ScGa2AlN4 (P-4m2)

This crystal was derived from InGa2AlN4 (P-4m2; itself made from GaAlN2 by substitution) by replacing In by Sc.

Method
The geometry is from PBEsol (VASP, 520 eV cutoff) under symmetry constraints. Single-point runs followed with G0W0@PBEsol (VASP).

Computing times, on virtual CPUs of a shared server
Method | k-points | One run
PBEsol (VASP) | 8×8×3 | not given
r2SCAN (GPAW) | 8×8×3 | 3.1 min on 2 CPUs
HSE03 (VASP) | 5×5×2 | not given
G0W0@PBEsol (VASP) | 4×4×1 | not given
One run is the wall time to compute the 8-atom cell from scratch, at fixed geometry with those k-points, plus any analysis of its bands, orbitals and charges, which differs between methods.

The G0W0@PBEsol k-mesh misses a band edge, which was reached by a step of 0.32 eV along the PBEsol bands. For the thermal conductivity, force constants were fitted to randomly displaced supercells, with k-meshes of their own, for the phonons' Boltzmann equation with three-phonon, four-phonon and isotope scattering. The crystal is perfect, ordered and at its 0 K volume, and conduction by electrons is left out. With PBEsol, half of 51 measured crystals came within a fifth and nine in ten within a factor of 1.7, not counting the softest and most anharmonic, for which no value is given. A random alloy can conduct several times less than an ordered one. A learned potential lacks long-range dipole forces, and is typically 10 to 25% from DFT.

Properties
Property | Method and value
Band gap (eV) | PBEsol gives 2.23, G0W0@PBEsol gives 3.44
Formation energy (eV/atom) | PBEsol gives −1.059
Volume per atom (Å³) | PBEsol gives 11.83
Mean lattice thermal conductivity at 300 K (W/(m K)) | PBEsol gives 59.8

In PBEsol the gap is indirect; the valence edge is mainly N p; the conduction edge is mainly N s and Ga s.

Stability
At 0 K, PBEsol finds no imaginary vibration at the zone centre.

Structure
The crystal is tetragonal (P-4m2). Its primitive cell in extended XYZ format, in Å:
8
Lattice="3.224 0 0 0 3.224 0 0 0 9.1013" pbc="T T T"
N 1.612 0 1.021
N 0 1.612 8.08
N 1.612 0 5.836
N 0 1.612 3.266
Al 1.612 1.612 0
Ga 0 0 6.956
Ga 0 0 2.146
Sc 1.612 1.612 4.551